Relaxed structures: In5AlSb6

One point defect at a time was put into In5AlSb6: In vacancy (site 1 of 3); Sb-on-In antisite (site 2 of 3); Sb vacancy (site 3 of 3). The perfect cell has 24 atoms. Its lattice was held, and the atoms relaxed.

A neutral In vacancy (site 1 of 3) in In5AlSb6 (P-4m2), 24-atom cell, relaxed in r2SCAN:
{"group": "I-42m", "cell": {"a": 6.49, "c": 38.924}, "sites": [["Al", "4d", 0, 0.5, 0.25], ["In", "2b", 0, 0, 0.5], ["In", "4e", 0, 0, 0.1663], ["In", "4e", 0, 0, 0.3317], ["In", "8h", 0, 0.5, 0.0793], ["Sb", "8i", 0.2246, 0.2246, 0.9643], ["Sb", "8i", 0.2458, 0.2458, 0.6237], ["Sb", "8i", 0.2476, 0.2476, 0.7885]]}

A neutral In vacancy (site 1 of 3) in In5AlSb6 (P-4m2), 24-atom cell, relaxed in PBEsol:
{"group": "I-42m", "cell": {"a": 6.464, "c": 38.707}, "sites": [["Al", "4d", 0, 0.5, 0.25], ["In", "2b", 0, 0, 0.5], ["In", "4e", 0, 0, 0.1649], ["In", "4e", 0, 0, 0.3322], ["In", "8h", 0, 0.5, 0.0775], ["Sb", "8i", 0.2143, 0.2143, 0.9669], ["Sb", "8i", 0.2444, 0.2444, 0.6223], ["Sb", "8i", 0.2466, 0.2466, 0.789]]}

A neutral Sb-on-In antisite (site 2 of 3) in In5AlSb6 (P-4m2), 24-atom cell, relaxed in r2SCAN:
24
Lattice="-4.5888 4.5888 0 -4.5888 -4.5888 0 0 -4.5888 19.4621" pbc="T T T"
Sb -6.883 -0.096 1.55
Sb -2.294 0.096 1.55
In -6.883 -2.294 3.315
Sb -2.294 -2.294 3.3
Sb -4.673 -2.294 5.065
Sb -4.505 2.294 5.065
In -4.589 -4.589 6.697
In -4.589 0 6.697
Sb -6.883 0.017 8.344
Sb -2.294 -0.017 8.344
Al -6.883 -2.294 9.755
Al -2.294 -2.294 9.794
Sb -4.579 -6.883 11.199
Sb -4.598 -2.294 11.199
In -4.589 -4.589 12.848
In -4.589 0 12.848
Sb -6.883 -4.606 14.481
Sb -2.294 -4.572 14.481
In -6.883 -2.294 16.078
In -2.294 -2.294 16.143
Sb -4.564 -6.883 17.746
Sb -4.614 -2.294 17.746
In -4.589 -4.589 19.38
In -4.589 0 19.38

A neutral Sb-on-In antisite (site 2 of 3) in In5AlSb6 (P-4m2), 24-atom cell, relaxed in PBEsol:
24
Lattice="-4.5711 4.5711 0 -4.5711 -4.5711 0 0 -4.5711 19.3535" pbc="T T T"
Sb -6.857 -0.099 1.547
Sb -2.286 0.099 1.547
In -6.857 -2.286 3.298
Sb -2.286 -2.286 3.281
Sb -4.654 -2.286 5.03
Sb -4.488 2.286 5.03
In -4.571 -4.571 6.654
In -4.571 0 6.654
Sb -6.857 0.015 8.289
Sb -2.286 -0.015 8.289
Al -6.857 -2.286 9.696
Al -2.286 -2.286 9.737
Sb -4.562 -6.857 11.137
Sb -4.581 -2.286 11.137
In -4.571 -4.571 12.778
In -4.571 0 12.778
Sb -6.857 -4.588 14.404
Sb -2.286 -4.554 14.404
In -6.857 -2.286 15.991
In -2.286 -2.286 16.057
Sb -4.548 -6.857 17.653
Sb -4.595 -2.286 17.653
In -4.571 -4.571 19.277
In -4.571 0 19.277

A neutral Sb vacancy (site 3 of 3) in In5AlSb6 (P-4m2), 24-atom cell, relaxed in r2SCAN:
23
Lattice="-4.5888 4.5888 0 -4.5888 -4.5888 0 0 -4.5888 19.4621" pbc="T T T"
Sb -6.883 0 1.461
Sb -2.294 0 1.461
In -6.762 -2.294 3.153
In -2.415 -2.294 3.153
Sb -4.589 2.294 4.765
Sb -4.589 -2.294 4.964
In -4.589 -4.653 6.544
In -4.589 0.064 6.544
Sb -6.883 0 8.267
Sb -2.294 0 8.267
Al -6.87 -2.294 9.75
Al -2.307 -2.294 9.75
Sb -4.589 -6.883 11.251
Sb -4.589 -2.294 11.264
In -4.589 -4.595 12.955
In -4.589 0.006 12.955
Sb -6.883 -4.589 14.674
Sb -2.294 -4.589 14.674
In -7.101 -2.294 16.333
In -2.076 -2.294 16.333
Sb -4.589 -6.883 18.236
In -4.589 -3.982 19.223
In -4.589 -0.607 19.223

A neutral Sb vacancy (site 3 of 3) in In5AlSb6 (P-4m2), 24-atom cell, relaxed in PBEsol:
23
Lattice="-4.5711 4.5711 0 -4.5711 -4.5711 0 0 -4.5711 19.3535" pbc="T T T"
Sb -6.857 0 1.377
Sb -2.286 0 1.377
In -6.726 -2.286 3.08
In -2.416 -2.286 3.08
Sb -4.571 2.286 4.684
Sb -4.571 -2.286 4.907
In -4.571 -4.644 6.486
In -4.571 0.073 6.486
Sb -6.857 0 8.212
Sb -2.286 0 8.212
Al -6.838 -2.286 9.711
Al -2.305 -2.286 9.711
Sb -4.571 -6.857 11.212
Sb -4.571 -2.286 11.243
In -4.571 -4.587 12.933
In -4.571 0.016 12.933
Sb -6.857 -4.571 14.654
Sb -2.286 -4.571 14.654
In -7.043 -2.286 16.332
In -2.099 -2.286 16.332
Sb -4.571 -6.857 18.224
In -4.571 -3.922 19.026
In -4.571 -0.649 19.026
